Relaxed structures: Mg3CdZn2S6

In Mg3CdZn2S6, every S atom was replaced by Se or Te. Each began in the structure of Mg3CdZn2S6, and the atoms and the lattice relaxed within its symmetry.

Mg3CdZn2S6 (Cm), relaxed in HSE06 (VASP):
{"group": "Cm", "cell": {"a": 14.65, "b": 3.974, "c": 9.473, "beta": 105.12}, "sites": [["Cd", "2a", 0.2202, 0, 0.4449], ["Mg", "2a", 0.2745, 0, 0.0535], ["Mg", "2a", 0.3928, 0.5, 0.783], ["Mg", "2a", 0.4477, 0.5, 0.3883], ["S", "2a", 0.0189, 0, 0.6545], ["S", "2a", 0.066, 0, 0.2468], ["S", "2a", 0.1752, 0.5, 0.9825], ["S", "2a", 0.2351, 0.5, 0.6138], ["S", "2a", 0.3514, 0, 0.3157], ["S", "2a", 0.4051, 0, 0.9348], ["Zn", "2a", 0.0536, 0.5, 0.1052], ["Zn", "2a", 0.1096, 0.5, 0.7271]]}

Mg3CdZn2S6 (Cm), relaxed in r2SCAN (VASP):
{"group": "Cm", "cell": {"a": 14.626, "b": 3.957, "c": 9.453, "beta": 105.16}, "sites": [["Cd", "2a", 0.2199, 0, 0.4449], ["Mg", "2a", 0.2741, 0, 0.0532], ["Mg", "2a", 0.3933, 0.5, 0.7833], ["Mg", "2a", 0.4481, 0.5, 0.3882], ["S", "2a", 0.0194, 0, 0.6546], ["S", "2a", 0.0659, 0, 0.2457], ["S", "2a", 0.1743, 0.5, 0.9817], ["S", "2a", 0.235, 0.5, 0.6153], ["S", "2a", 0.3513, 0, 0.3157], ["S", "2a", 0.4054, 0, 0.9358], ["Zn", "2a", 0.0538, 0.5, 0.1048], ["Zn", "2a", 0.1095, 0.5, 0.7268]]}

Mg3CdZn2Se6 (Cm), relaxed in PBEsol (VASP):
{"group": "Cm", "cell": {"a": 15.331, "b": 4.135, "c": 9.891, "beta": 105.28}, "sites": [["Cd", "2a", 0.2194, 0, 0.4448], ["Mg", "2a", 0.2741, 0, 0.0538], ["Mg", "2a", 0.3933, 0.5, 0.782], ["Mg", "2a", 0.4483, 0.5, 0.3885], ["Se", "2a", 0.0204, 0, 0.6553], ["Se", "2a", 0.0669, 0, 0.2462], ["Se", "2a", 0.1736, 0.5, 0.9807], ["Se", "2a", 0.2339, 0.5, 0.6122], ["Se", "2a", 0.3498, 0, 0.3178], ["Se", "2a", 0.4059, 0, 0.9372], ["Zn", "2a", 0.0546, 0.5, 0.1054], ["Zn", "2a", 0.1098, 0.5, 0.7261]]}

Mg3CdZn2Se6 (Cm), relaxed in r2SCAN (VASP):
{"group": "Cm", "cell": {"a": 15.376, "b": 4.15, "c": 9.924, "beta": 105.32}, "sites": [["Cd", "2a", 0.2196, 0, 0.4448], ["Mg", "2a", 0.2747, 0, 0.0533], ["Mg", "2a", 0.3932, 0.5, 0.7825], ["Mg", "2a", 0.4478, 0.5, 0.3883], ["Se", "2a", 0.0193, 0, 0.6548], ["Se", "2a", 0.0661, 0, 0.2468], ["Se", "2a", 0.1746, 0.5, 0.9817], ["Se", "2a", 0.2345, 0.5, 0.6135], ["Se", "2a", 0.3503, 0, 0.3167], ["Se", "2a", 0.4057, 0, 0.9361], ["Zn", "2a", 0.0548, 0.5, 0.1054], ["Zn", "2a", 0.1096, 0.5, 0.7263]]}

Mg3CdZn2Te6 (Cm), relaxed in HSE06 (VASP):
{"group": "Cm", "cell": {"a": 16.701, "b": 4.488, "c": 10.74, "beta": 105.47}, "sites": [["Cd", "2a", 0.2193, 0, 0.4448], ["Mg", "2a", 0.2752, 0, 0.054], ["Mg", "2a", 0.3923, 0.5, 0.7803], ["Mg", "2a", 0.4479, 0.5, 0.3884], ["Te", "2a", 0.0199, 0, 0.6556], ["Te", "2a", 0.0675, 0, 0.2489], ["Te", "2a", 0.1742, 0.5, 0.9812], ["Te", "2a", 0.2333, 0.5, 0.6089], ["Te", "2a", 0.3485, 0, 0.3193], ["Te", "2a", 0.4062, 0, 0.9369], ["Zn", "2a", 0.0554, 0.5, 0.1064], ["Zn", "2a", 0.1102, 0.5, 0.7252]]}

Mg3CdZn2Te6 (Cm), relaxed in PBEsol (VASP):
{"group": "Cm", "cell": {"a": 16.611, "b": 4.451, "c": 10.664, "beta": 105.47}, "sites": [["Cd", "2a", 0.2183, 0, 0.4448], ["Mg", "2a", 0.2748, 0, 0.0543], ["Mg", "2a", 0.3926, 0.5, 0.7797], ["Mg", "2a", 0.4485, 0.5, 0.3884], ["Te", "2a", 0.0214, 0, 0.6563], ["Te", "2a", 0.068, 0, 0.2472], ["Te", "2a", 0.173, 0.5, 0.9798], ["Te", "2a", 0.2324, 0.5, 0.6088], ["Te", "2a", 0.3476, 0, 0.3208], ["Te", "2a", 0.4071, 0, 0.9387], ["Zn", "2a", 0.0559, 0.5, 0.1061], ["Zn", "2a", 0.1103, 0.5, 0.7251]]}

Mg3CdZn2Te6 (Cm), relaxed in r2SCAN (VASP):
{"group": "Cm", "cell": {"a": 16.696, "b": 4.48, "c": 10.728, "beta": 105.51}, "sites": [["Cd", "2a", 0.219, 0, 0.4448], ["Mg", "2a", 0.275, 0, 0.0544], ["Mg", "2a", 0.3926, 0.5, 0.7804], ["Mg", "2a", 0.4485, 0.5, 0.3884], ["Te", "2a", 0.0204, 0, 0.656], ["Te", "2a", 0.0675, 0, 0.2476], ["Te", "2a", 0.1737, 0.5, 0.9807], ["Te", "2a", 0.233, 0.5, 0.6099], ["Te", "2a", 0.3486, 0, 0.32], ["Te", "2a", 0.4063, 0, 0.9374], ["Zn", "2a", 0.0553, 0.5, 0.1052], ["Zn", "2a", 0.11, 0.5, 0.7252]]}

Mg3CdZn2Se6 (Cm), held on the lattice of Mg3CdZn2S6, relaxed in HSE06 (VASP):
{"group": "Cm", "cell": {"a": 14.65, "b": 3.974, "c": 9.473, "beta": 105.12}, "sites": [["Cd", "2a", 0.2207, 0, 0.4446], ["Mg", "2a", 0.2741, 0, 0.052], ["Mg", "2a", 0.3937, 0.5, 0.7824], ["Mg", "2a", 0.4474, 0.5, 0.3892], ["Se", "2a", 0.0187, 0, 0.6535], ["Se", "2a", 0.0658, 0, 0.2481], ["Se", "2a", 0.175, 0.5, 0.9825], ["Se", "2a", 0.2357, 0.5, 0.6149], ["Se", "2a", 0.3512, 0, 0.3142], ["Se", "2a", 0.4049, 0, 0.9349], ["Zn", "2a", 0.0543, 0.5, 0.1074], ["Zn", "2a", 0.1086, 0.5, 0.7263]]}

Mg3CdZn2Se6 (Cm), held on the lattice of Mg3CdZn2S6, relaxed in PBEsol (VASP):
{"group": "Cm", "cell": {"a": 14.57, "b": 3.942, "c": 9.418, "beta": 105.15}, "sites": [["Cd", "2a", 0.2213, 0, 0.4462], ["Mg", "2a", 0.2725, 0, 0.051], ["Mg", "2a", 0.3951, 0.5, 0.7833], ["Mg", "2a", 0.4478, 0.5, 0.3879], ["Se", "2a", 0.0194, 0, 0.6525], ["Se", "2a", 0.0672, 0, 0.248], ["Se", "2a", 0.1727, 0.5, 0.9802], ["Se", "2a", 0.2359, 0.5, 0.6166], ["Se", "2a", 0.3503, 0, 0.3137], ["Se", "2a", 0.4053, 0, 0.9375], ["Zn", "2a", 0.0546, 0.5, 0.1082], ["Zn", "2a", 0.1081, 0.5, 0.7248]]}

Mg3CdZn2Se6 (Cm), held on the lattice of Mg3CdZn2S6, relaxed in r2SCAN (VASP):
{"group": "Cm", "cell": {"a": 14.626, "b": 3.958, "c": 9.453, "beta": 105.17}, "sites": [["Cd", "2a", 0.2203, 0, 0.4448], ["Mg", "2a", 0.2738, 0, 0.0515], ["Mg", "2a", 0.3946, 0.5, 0.7829], ["Mg", "2a", 0.4473, 0.5, 0.3889], ["Se", "2a", 0.0191, 0, 0.6532], ["Se", "2a", 0.0654, 0, 0.2475], ["Se", "2a", 0.1743, 0.5, 0.9818], ["Se", "2a", 0.2361, 0.5, 0.6166], ["Se", "2a", 0.3507, 0, 0.314], ["Se", "2a", 0.4052, 0, 0.9358], ["Zn", "2a", 0.0545, 0.5, 0.1072], ["Zn", "2a", 0.1087, 0.5, 0.7259]]}
